Relaxed structures: InAl5N6

In InAl5N6, every N atom was replaced by P, As or Sb. Each began in the structure of InAl5N6, and the atoms and the lattice relaxed within its symmetry.

InAl5N6 (P3m1), relaxed in r2SCAN (our DFT code):
{"group": "P3m1", "cell": {"a": 3.17, "c": 15.457}, "sites": [["Al", "1a", 0, 0, 0.1739], ["Al", "1a", 0, 0, 0.4937], ["Al", "1c", "2/3", "1/3", 0.0139], ["Al", "1c", "2/3", "1/3", 0.3338], ["Al", "1c", "2/3", "1/3", 0.6533], ["In", "1a", 0, 0, 0.8353], ["N", "1a", 0, 0, 0.2962], ["N", "1a", 0, 0, 0.616], ["N", "1a", 0, 0, 0.9773], ["N", "1c", "2/3", "1/3", 0.1363], ["N", "1c", "2/3", "1/3", 0.4561], ["N", "1c", "2/3", "1/3", 0.7743]]}

InAl5N6 (P3m1), relaxed in HSE06 (VASP):
{"group": "P3m1", "cell": {"a": 3.168, "c": 15.41}, "sites": [["Al", "1a", 0, 0, 0.1737], ["Al", "1a", 0, 0, 0.4938], ["Al", "1c", "2/3", "1/3", 0.0137], ["Al", "1c", "2/3", "1/3", 0.3338], ["Al", "1c", "2/3", "1/3", 0.6535], ["In", "1a", 0, 0, 0.8349], ["N", "1a", 0, 0, 0.2962], ["N", "1a", 0, 0, 0.6163], ["N", "1a", 0, 0, 0.9768], ["N", "1c", "2/3", "1/3", 0.1363], ["N", "1c", "2/3", "1/3", 0.4562], ["N", "1c", "2/3", "1/3", 0.7749]]}

InAl5P6 (P3m1), relaxed in r2SCAN (our DFT code):
{"group": "P3m1", "cell": {"a": 3.913, "c": 19.333}, "sites": [["Al", "1a", 0, 0, 0.1709], ["Al", "1a", 0, 0, 0.4977], ["Al", "1c", "2/3", "1/3", 0.0074], ["Al", "1c", "2/3", "1/3", 0.3343], ["Al", "1c", "2/3", "1/3", 0.6607], ["In", "1a", 0, 0, 0.8357], ["P", "1a", 0, 0, 0.294], ["P", "1a", 0, 0, 0.6208], ["P", "1a", 0, 0, 0.9677], ["P", "1c", "2/3", "1/3", 0.1306], ["P", "1c", "2/3", "1/3", 0.4574], ["P", "1c", "2/3", "1/3", 0.7829]]}

InAl5P6 (P3m1), relaxed in HSE06 (VASP):
{"group": "P3m1", "cell": {"a": 3.909, "c": 19.29}, "sites": [["Al", "1a", 0, 0, 0.1708], ["Al", "1a", 0, 0, 0.4976], ["Al", "1c", "2/3", "1/3", 0.0074], ["Al", "1c", "2/3", "1/3", 0.3342], ["Al", "1c", "2/3", "1/3", 0.6607], ["In", "1a", 0, 0, 0.8355], ["P", "1a", 0, 0, 0.2941], ["P", "1a", 0, 0, 0.6209], ["P", "1a", 0, 0, 0.9676], ["P", "1c", "2/3", "1/3", 0.1307], ["P", "1c", "2/3", "1/3", 0.4575], ["P", "1c", "2/3", "1/3", 0.7831]]}

InAl5As6 (P3m1), relaxed in r2SCAN (our DFT code):
{"group": "P3m1", "cell": {"a": 4.053, "c": 20.042}, "sites": [["Al", "1a", 0, 0, 0.1707], ["Al", "1a", 0, 0, 0.4979], ["Al", "1c", "2/3", "1/3", 0.007], ["Al", "1c", "2/3", "1/3", 0.3343], ["Al", "1c", "2/3", "1/3", 0.6611], ["As", "1a", 0, 0, 0.2939], ["As", "1a", 0, 0, 0.621], ["As", "1a", 0, 0, 0.9673], ["As", "1c", "2/3", "1/3", 0.1303], ["As", "1c", "2/3", "1/3", 0.4574], ["As", "1c", "2/3", "1/3", 0.7833], ["In", "1a", 0, 0, 0.8357]]}

InAl5As6 (P3m1), relaxed in PBEsol (our DFT code):
{"group": "P3m1", "cell": {"a": 4.049, "c": 19.998}, "sites": [["Al", "1a", 0, 0, 0.1706], ["Al", "1a", 0, 0, 0.4978], ["Al", "1c", "2/3", "1/3", 0.0069], ["Al", "1c", "2/3", "1/3", 0.3342], ["Al", "1c", "2/3", "1/3", 0.6611], ["As", "1a", 0, 0, 0.2939], ["As", "1a", 0, 0, 0.6212], ["As", "1a", 0, 0, 0.9672], ["As", "1c", "2/3", "1/3", 0.1303], ["As", "1c", "2/3", "1/3", 0.4575], ["As", "1c", "2/3", "1/3", 0.7836], ["In", "1a", 0, 0, 0.8358]]}

InAl5As6 (P3m1), relaxed in HSE06 (VASP):
{"group": "P3m1", "cell": {"a": 4.052, "c": 20.011}, "sites": [["Al", "1a", 0, 0, 0.1707], ["Al", "1a", 0, 0, 0.4978], ["Al", "1c", "2/3", "1/3", 0.007], ["Al", "1c", "2/3", "1/3", 0.3342], ["Al", "1c", "2/3", "1/3", 0.6611], ["As", "1a", 0, 0, 0.2939], ["As", "1a", 0, 0, 0.6211], ["As", "1a", 0, 0, 0.9672], ["As", "1c", "2/3", "1/3", 0.1304], ["As", "1c", "2/3", "1/3", 0.4575], ["As", "1c", "2/3", "1/3", 0.7835], ["In", "1a", 0, 0, 0.8355]]}

InAl5Sb6 (P3m1), relaxed in r2SCAN (our DFT code):
{"group": "P3m1", "cell": {"a": 4.396, "c": 21.77}, "sites": [["Al", "1a", 0, 0, 0.1701], ["Al", "1a", 0, 0, 0.4986], ["Al", "1c", "2/3", "1/3", 0.0058], ["Al", "1c", "2/3", "1/3", 0.3344], ["Al", "1c", "2/3", "1/3", 0.6625], ["In", "1a", 0, 0, 0.8356], ["Sb", "1a", 0, 0, 0.2935], ["Sb", "1a", 0, 0, 0.622], ["Sb", "1a", 0, 0, 0.9656], ["Sb", "1c", "2/3", "1/3", 0.1293], ["Sb", "1c", "2/3", "1/3", 0.4577], ["Sb", "1c", "2/3", "1/3", 0.7851]]}

InAl5Sb6 (P3m1), relaxed in HSE06 (VASP):
{"group": "P3m1", "cell": {"a": 4.393, "c": 21.72}, "sites": [["Al", "1a", 0, 0, 0.17], ["Al", "1a", 0, 0, 0.4985], ["Al", "1c", "2/3", "1/3", 0.0057], ["Al", "1c", "2/3", "1/3", 0.3343], ["Al", "1c", "2/3", "1/3", 0.6625], ["In", "1a", 0, 0, 0.8355], ["Sb", "1a", 0, 0, 0.2936], ["Sb", "1a", 0, 0, 0.622], ["Sb", "1a", 0, 0, 0.9655], ["Sb", "1c", "2/3", "1/3", 0.1293], ["Sb", "1c", "2/3", "1/3", 0.4578], ["Sb", "1c", "2/3", "1/3", 0.7853]]}
